Trigonal LuYAsSb from first principles

This crystal was derived from LaYAsSb (R3m) by replacing La by Lu.

Structure relaxed by r2SCAN in our DFT code. Relaxed separately: the hybrid HSE06 (our DFT code), PBEsol (our DFT code) and the machine-learned potential MACE-MPA-0.

Computing times, on virtual CPUs of a shared AMD EPYC server
Method | k-points | One run
r2SCAN (our DFT code) | 10×10×10 | 1.7 min on 1 CPU
PBEsol (our DFT code) | 10×10×10 | 71 s on 1 CPU
r2SCAN+D3(BJ) (our DFT code) | 10×10×10 | 56 s on 1 CPU
OFR2 (VASP) | 10×10×10 | not given
HSE06 (our DFT code) | 8×8×8 | 78 s on 6 CPUs
MACE-MPA-0 | n/a | under 1 s on 1 CPU
One run is the wall time to compute the 4-atom cell from scratch, at fixed geometry with those k-points, plus any analysis of its bands, orbitals and charges, which differs between methods.

The Fermi velocity is from interpolated bands, which at times puts it 10 to 20% too low. HSE06 tends to make a metal's bands too wide and its moments too large, so a GGA is often nearer to measurement. The density of states is a broadened average over interpolated bands, and can be 20% or more from the value at the Fermi level itself.

data_LuYAsSb
_symmetry_space_group_name_H-M 'R3m'
_symmetry_Int_Tables_number 160
_cell_length_a 4.188
_cell_length_b 4.188
_cell_length_c 20.744
_cell_angle_alpha 90
_cell_angle_beta 90
_cell_angle_gamma 120
loop_
_atom_site_label
_atom_site_fract_x
_atom_site_fract_y
_atom_site_fract_z
As1 0 0 0.2577
Y1 0 0 0.5114
Sb1 0 0 0.7536
Lu1 0 0 0.9999

At 0 K, PBEsol finds no imaginary vibration at the zone centre.

Property | r2SCAN | HSE06 | PBEsol | MACE-MPA-0
Formation energy (eV/atom) | −1.524 | −1.513 | −1.305 | −1.284
Volume per atom (Å³) | 26.25 | 26.31 | 25.22 | 26.47
Bulk modulus (GPa) | 74 | 73 | 75 | 69
Density of states at E_F (states/eV per atom) | 0.11 | 0.10 | 0.16 | n/a
Shear modulus (GPa) | 49 | 49 | 46 | 42
Debye temperature from elasticity (K) | 289 | 286 | 278 | 268
Highest phonon at Γ (cm⁻¹) | n/a | 185 | 188 | 171
Mean Fermi velocity (10⁵ m/s) | n/a | n/a | 7.4 | n/a

It has no band gap in r2SCAN, and the states at the Fermi level are mainly Y d, Sb p and Lu d. It has none in HSE06 either.